Relaxed structures: InGa4P2As3

Hydrostatic pressure was applied to InGa4P2As3. The atoms and the lattice relaxed at each pressure.

InGa4P2As3 (R3m), relaxed in HSE06:
{"group": "R3m", "cell": {"a": 4.018, "c": 49.28}, "sites": [["As", "3a", 0, 0, 0.3478], ["As", "3a", 0, 0, 0.5515], ["As", "3a", 0, 0, 0.7477], ["Ga", "3a", 0, 0, 0.2015], ["Ga", "3a", 0, 0, 0.3977], ["Ga", "3a", 0, 0, 0.6015], ["Ga", "3a", 0, 0, 0.9978], ["In", "3a", 0, 0, 0.8012], ["P", "3a", 0, 0, 0.1536], ["P", "3a", 0, 0, 0.9496]]}

InGa4P2As3 (R3m), at 1 GPa, relaxed in HSE06:
{"group": "R3m", "cell": {"a": 4.0, "c": 49.07}, "sites": [["As", "3a", 0, 0, 0.3478], ["As", "3a", 0, 0, 0.5515], ["As", "3a", 0, 0, 0.7477], ["Ga", "3a", 0, 0, 0.2016], ["Ga", "3a", 0, 0, 0.3977], ["Ga", "3a", 0, 0, 0.6015], ["Ga", "3a", 0, 0, 0.9978], ["In", "3a", 0, 0, 0.8012], ["P", "3a", 0, 0, 0.1537], ["P", "3a", 0, 0, 0.9496]]}

InGa4P2As3 (R3m), at 1 GPa, relaxed in PBEsol:
{"group": "R3m", "cell": {"a": 3.983, "c": 48.84}, "sites": [["As", "3a", 0, 0, 0.2524], ["As", "3a", 0, 0, 0.4484], ["As", "3a", 0, 0, 0.6523], ["Ga", "3a", 0, 0, 0.0023], ["Ga", "3a", 0, 0, 0.3985], ["Ga", "3a", 0, 0, 0.6024], ["Ga", "3a", 0, 0, 0.7984], ["In", "3a", 0, 0, 0.1989], ["P", "3a", 0, 0, 0.0504], ["P", "3a", 0, 0, 0.8462]]}

InGa4P2As3 (R3m), at 1 GPa, relaxed in r2SCAN:
{"group": "R3m", "cell": {"a": 3.992, "c": 48.974}, "sites": [["As", "3a", 0, 0, 0.3477], ["As", "3a", 0, 0, 0.5516], ["As", "3a", 0, 0, 0.7476], ["Ga", "3a", 0, 0, 0.2017], ["Ga", "3a", 0, 0, 0.3976], ["Ga", "3a", 0, 0, 0.6015], ["Ga", "3a", 0, 0, 0.9977], ["In", "3a", 0, 0, 0.8011], ["P", "3a", 0, 0, 0.1538], ["P", "3a", 0, 0, 0.9497]]}

InGa4P2As3 (R3m), at 2 GPa, relaxed in HSE06:
{"group": "R3m", "cell": {"a": 3.983, "c": 48.873}, "sites": [["As", "3a", 0, 0, 0.2523], ["As", "3a", 0, 0, 0.4484], ["As", "3a", 0, 0, 0.6522], ["Ga", "3a", 0, 0, 0.0023], ["Ga", "3a", 0, 0, 0.3985], ["Ga", "3a", 0, 0, 0.6023], ["Ga", "3a", 0, 0, 0.7984], ["In", "3a", 0, 0, 0.1989], ["P", "3a", 0, 0, 0.0504], ["P", "3a", 0, 0, 0.8463]]}

InGa4P2As3 (R3m), at 2 GPa, relaxed in PBEsol:
{"group": "R3m", "cell": {"a": 3.965, "c": 48.638}, "sites": [["As", "3a", 0, 0, 0.3477], ["As", "3a", 0, 0, 0.5516], ["As", "3a", 0, 0, 0.7476], ["Ga", "3a", 0, 0, 0.2017], ["Ga", "3a", 0, 0, 0.3976], ["Ga", "3a", 0, 0, 0.6016], ["Ga", "3a", 0, 0, 0.9977], ["In", "3a", 0, 0, 0.8011], ["P", "3a", 0, 0, 0.1538], ["P", "3a", 0, 0, 0.9496]]}

InGa4P2As3 (R3m), at 2 GPa, relaxed in r2SCAN:
{"group": "R3m", "cell": {"a": 3.975, "c": 48.779}, "sites": [["As", "3a", 0, 0, 0.3477], ["As", "3a", 0, 0, 0.5516], ["As", "3a", 0, 0, 0.7475], ["Ga", "3a", 0, 0, 0.2017], ["Ga", "3a", 0, 0, 0.3976], ["Ga", "3a", 0, 0, 0.6015], ["Ga", "3a", 0, 0, 0.9977], ["In", "3a", 0, 0, 0.8011], ["P", "3a", 0, 0, 0.1539], ["P", "3a", 0, 0, 0.9496]]}

InGa4P2As3 (R3m), at 3 GPa, relaxed in HSE06:
{"group": "R3m", "cell": {"a": 3.967, "c": 48.687}, "sites": [["As", "3a", 0, 0, 0.2523], ["As", "3a", 0, 0, 0.4484], ["As", "3a", 0, 0, 0.6522], ["Ga", "3a", 0, 0, 0.0023], ["Ga", "3a", 0, 0, 0.3985], ["Ga", "3a", 0, 0, 0.6024], ["Ga", "3a", 0, 0, 0.7984], ["In", "3a", 0, 0, 0.1989], ["P", "3a", 0, 0, 0.0504], ["P", "3a", 0, 0, 0.8463]]}

InGa4P2As3 (R3m), at 3 GPa, relaxed in PBEsol:
{"group": "R3m", "cell": {"a": 3.949, "c": 48.448}, "sites": [["As", "3a", 0, 0, 0.3477], ["As", "3a", 0, 0, 0.5516], ["As", "3a", 0, 0, 0.7476], ["Ga", "3a", 0, 0, 0.2017], ["Ga", "3a", 0, 0, 0.3976], ["Ga", "3a", 0, 0, 0.6016], ["Ga", "3a", 0, 0, 0.9977], ["In", "3a", 0, 0, 0.8011], ["P", "3a", 0, 0, 0.1538], ["P", "3a", 0, 0, 0.9496]]}

InGa4P2As3 (R3m), at 3 GPa, relaxed in r2SCAN:
{"group": "R3m", "cell": {"a": 3.959, "c": 48.594}, "sites": [["As", "3a", 0, 0, 0.2525], ["As", "3a", 0, 0, 0.4483], ["As", "3a", 0, 0, 0.6523], ["Ga", "3a", 0, 0, 0.0023], ["Ga", "3a", 0, 0, 0.3985], ["Ga", "3a", 0, 0, 0.6025], ["Ga", "3a", 0, 0, 0.7983], ["In", "3a", 0, 0, 0.199], ["P", "3a", 0, 0, 0.0504], ["P", "3a", 0, 0, 0.8461]]}

InGa4P2As3 (R3m), at 4 GPa, relaxed in HSE06:
{"group": "R3m", "cell": {"a": 3.952, "c": 48.51}, "sites": [["As", "3a", 0, 0, 0.3478], ["As", "3a", 0, 0, 0.5516], ["As", "3a", 0, 0, 0.7477], ["Ga", "3a", 0, 0, 0.2016], ["Ga", "3a", 0, 0, 0.3976], ["Ga", "3a", 0, 0, 0.6015], ["Ga", "3a", 0, 0, 0.9977], ["In", "3a", 0, 0, 0.8011], ["P", "3a", 0, 0, 0.1537], ["P", "3a", 0, 0, 0.9496]]}

InGa4P2As3 (R3m), at 4 GPa, relaxed in PBEsol:
{"group": "R3m", "cell": {"a": 3.934, "c": 48.268}, "sites": [["As", "3a", 0, 0, 0.2524], ["As", "3a", 0, 0, 0.4483], ["As", "3a", 0, 0, 0.6523], ["Ga", "3a", 0, 0, 0.0023], ["Ga", "3a", 0, 0, 0.3984], ["Ga", "3a", 0, 0, 0.6024], ["Ga", "3a", 0, 0, 0.7983], ["In", "3a", 0, 0, 0.199], ["P", "3a", 0, 0, 0.0505], ["P", "3a", 0, 0, 0.8461]]}

InGa4P2As3 (R3m), at 4 GPa, relaxed in r2SCAN:
{"group": "R3m", "cell": {"a": 3.944, "c": 48.419}, "sites": [["As", "3a", 0, 0, 0.2525], ["As", "3a", 0, 0, 0.4483], ["As", "3a", 0, 0, 0.6523], ["Ga", "3a", 0, 0, 0.0023], ["Ga", "3a", 0, 0, 0.3984], ["Ga", "3a", 0, 0, 0.6025], ["Ga", "3a", 0, 0, 0.7983], ["In", "3a", 0, 0, 0.199], ["P", "3a", 0, 0, 0.0504], ["P", "3a", 0, 0, 0.8461]]}
